Tetragonal BeAu2SiS4 from first principles

This crystal was modelled from BeAg2SiS4 (I-4) by replacing Ag by Au.

Our DFT code relaxed the cell in r2SCAN, with our DFT code's soft PAW datasets, plane waves to 500 eV, Gaussian smearing of 0.02 eV. That geometry also served for the hybrid HSE06 (VASP). A copy was also relaxed with PBEsol (our DFT code) and the machine-learned potential PET-OMat-S.

Computing times, on virtual CPUs of a shared AMD EPYC server
Method | k-points | One run
r2SCAN (our DFT code) | 7×7×7 | 53 s on 1 CPU
PBEsol (our DFT code) | 7×7×7 | 39 s on 1 CPU
r2SCAN+SOC (our DFT code) | 7×7×7 | 2.4 min on 1 CPU
HSE06 (VASP) | 4×4×4 | not given
PET-OMat-S | n/a | under 1 s on 1 CPU
One run is the wall time to compute the 8-atom cell from scratch, at fixed geometry with those k-points, plus any analysis of its bands, orbitals and charges, which differs between methods.

A machine-learned potential finds that this structure, once disturbed, distorts and gains at least 50 meV per atom. The formation energy's elemental references include the S8 molecule.

The crystal is tetragonal (I-4). Its primitive cell in extended XYZ format, in Å:
8
Lattice="-2.7564 2.7564 4.9458 2.7564 -2.7564 4.9458 2.7564 2.7564 -4.9458" pbc="T T T"
Be 0 0 4.946
Si 0 2.756 2.473
S 1.371 -1.058 6.167
S 1.699 1.385 -1.221
S 1.385 3.814 1.221
S 1.058 1.371 3.725
Au 0 0 0
Au 2.756 0 2.473

Be has 4 S at 2.12 Å; Si has 4 S at 2.15 Å; Au has 4 S at 2.51 to 2.52 Å.

At 0 K, r2SCAN finds it unstable, with imaginary vibration at the zone centre (down to 42i cm⁻¹).

Property | Method and value
Band gap (eV) | r2SCAN gives 1.56, HSE06 gives 2.27, PBEsol gives 1.11
Formation energy (eV/atom) | r2SCAN gives −0.485, PBEsol gives −0.423, PET-OMat-S gives −0.391
Volume per atom (Å³) | r2SCAN gives 18.79, PBEsol gives 18.34, PET-OMat-S gives 19.17
Harmonic-mean electron mass (m_e) | r2SCAN gives 0.220, PBEsol gives 0.184
Harmonic-mean hole mass (m_e) | PBEsol gives 0.61
Mean electronic permittivity | r2SCAN gives 7.59

In r2SCAN the valence edge is mainly S p and Au d; the conduction edge is mainly Au s and S s.